Relaxed structures: NiW

Shear strain was applied to NiW between [100] and [001]. The strain is the decrease of the right angle between them, in hundredths of a radian. Only the atoms relaxed in the strained cells.

NiW (P4/mmm), +1.2% shear strain between [100] and [001], relaxed in PBEsol:
{"group": "P2/m", "cell": {"a": 2.65, "b": 2.65, "c": 3.689, "beta": 90.69}, "sites": [["Ni", "1h", 0.5, 0.5, 0.5], ["W", "1a", 0, 0, 0]]}

NiW (P4/mmm), +2.4% shear strain between [100] and [001], relaxed in PBEsol:
{"group": "P2/m", "cell": {"a": 2.65, "b": 2.65, "c": 3.69, "beta": 91.38}, "sites": [["Ni", "1h", 0.5, 0.5, 0.5], ["W", "1a", 0, 0, 0]]}

NiW (P4/mmm), +3.6% shear strain between [100] and [001], relaxed in PBEsol:
{"group": "P2/m", "cell": {"a": 2.65, "b": 2.65, "c": 3.69, "beta": 92.06}, "sites": [["Ni", "1h", 0.5, 0.5, 0.5], ["W", "1a", 0, 0, 0]]}
